Na2TlInI4 (Imma)

Na2TlInI4 was modelled from Na2TlInBr4 (P2/m) by rearranging the Na and Tl atoms into a pattern of space group C2/m, then replacing Br by I.

Method
HSE06: hybrid DFT (VASP), gave the structure
r2SCAN: meta-GGA DFT (VASP), relaxed for itself
PET-MAD-S 1.6: machine-learned potential, relaxed for itself

Computing times, on virtual CPUs of a shared Intel Xeon server
Method | k-points | One run
HSE06 (VASP) | 2×2×2 | 8.6 min on 16 CPUs
r2SCAN (VASP) | 4×4×4 | 4.3 min on 8 CPUs
SCAN (VASP) | 4×4×4 | 10 min on 6 CPUs
mTASK (VASP) | 4×4×4 | 25 min on 6 CPUs
PET-MAD-S 1.6 | n/a | under 1 s on 1 CPU
One run is the wall time to compute the 16-atom cell from scratch, at fixed geometry with those k-points, plus any analysis of its bands, orbitals and charges, which differs between methods. Semilocal runs correct the energies, forces and stresses of HSE06 (VASP) for a coarse k-mesh, and a single run's time leaves them out.

Spin-orbit coupling is left out of the properties listed below, though the crystal holds I and Tl. The formation energy's elemental references include the I2 molecule. The HSE06 k-mesh is coarse, which can put its gap about 0.05 eV off.

Structure
data_Na2TlInI4
_symmetry_space_group_name_H-M 'Imma'
_symmetry_Int_Tables_number 74
_cell_length_a 9.612
_cell_length_b 9.614
_cell_length_c 13.595
_cell_angle_alpha 90
_cell_angle_beta 90
_cell_angle_gamma 90
loop_
_atom_site_label
_atom_site_fract_x
_atom_site_fract_y
_atom_site_fract_z
Na1 0.25 0.25 0.75
Na2 0 0 0.5
Tl1 0 0 0
I1 0.2325 0.25 0.5079
I2 0 0.0159 0.7412
In1 0.25 0.25 0.25

Properties
Property | HSE06 | r2SCAN | PET-MAD-S 1.6
Band gap (eV) | 3.14 | 2.71 | n/a
Formation energy (eV/atom) | −1.064 | −1.165 | −1.164
Volume per atom (Å³) | 39.26 | 38.51 | 37.88
Bulk modulus (GPa) | n/a | n/a | 16

In HSE06 the gap is indirect; the valence edge is mainly I p and In s; the conduction edge is mainly In p, Tl p and I s. mTASK in the program VASP disagrees on the band gap, giving 4.36 eV. The hybrid M11 in the program VASP has no result, as it failed a test of convergence.

Stability
At 0 K, PET-MAD-S 1.6 finds no imaginary vibration at the zone centre.